Relaxed structures: TaGeSi

Films of TaGeSi with (0001) faces were cut to different thicknesses. Each has the bulk's composition, and bare surfaces. The in-plane lattice was held at the bulk's, and all atoms relaxed.

TaGeSi (P3212), relaxed in PBEsol (VASP):
{"group": "P3_212", "cell": {"a": 4.853, "c": 6.645}, "sites": [["Ge", "3a", 0.171, 0.342, "1/3"], ["Si", "3a", 0.0115, 0.5057, 0], ["Ta", "3a", 0.3383, 0.1692, 0]]}

The (0001) surface of TaGeSi (P3212), 4.4 Å film, relaxed in PBEsol (VASP):
6
Lattice="4.8532 0 0 -2.4266 4.203 0 0 0 15.2176" pbc="T T F"
Ge -1.138 3.623 6.215
Si 3.766 0.535 6.591
Ta 1.401 2.131 6.734
Ta 3.452 2.131 8.483
Si 1.088 0.535 8.627
Ge 1.138 3.623 9.002

The (0001) surface of TaGeSi (P3212), 6.7 Å film, relaxed in PBEsol (VASP):
9
Lattice="4.8532 0 0 -2.4266 4.203 0 0 0 17.4353" pbc="T T F"
Ge -1.096 3.394 6.338
Si 3.681 0.675 6.449
Ta 1.348 2.02 6.616
Si 1.097 0.633 8.718
Ta 3.513 2.028 8.718
Ge 1.204 3.497 8.718
Ta 2.423 0.158 10.82
Si 2.425 2.85 10.986
Ge -0.035 1.556 11.097

The (0001) surface of TaGeSi (P3212), 8.9 Å film, relaxed in PBEsol (VASP):
12
Lattice="4.8532 0 0 -2.4266 4.203 0 0 0 19.6529" pbc="T T F"
Ge -1.126 3.393 6.306
Si 3.626 0.738 6.438
Ta 1.29 2.041 6.595
Si 1.103 0.653 8.69
Ta 3.526 2.08 8.748
Ge 1.194 3.511 8.695
Ta 2.388 0.109 10.905
Ge -0.017 1.413 10.958
Si 2.412 2.921 10.963
Ta 1.304 2.065 13.058
Si 3.6 0.694 13.214
Ge -1.075 3.482 13.347

The (0001) surface of TaGeSi (P3212), 11.1 Å film, relaxed in PBEsol (VASP):
15
Lattice="4.8532 0 0 -2.4266 4.203 0 0 0 21.8705" pbc="T T F"
Ge -1.118 3.402 6.285
Si 3.66 0.765 6.429
Ta 1.304 2.052 6.598
Si 1.143 0.646 8.68
Ta 3.574 2.1 8.74
Ge 1.23 3.541 8.679
Ta 2.427 0.078 10.935
Ge 0 1.415 10.935
Si 2.427 2.885 10.935
Ta 1.279 2.1 13.131
Si 3.71 0.646 13.191
Ge -1.23 3.541 13.192
Ta 3.549 2.052 15.272
Si 1.193 0.765 15.442
Ge 1.118 3.402 15.585
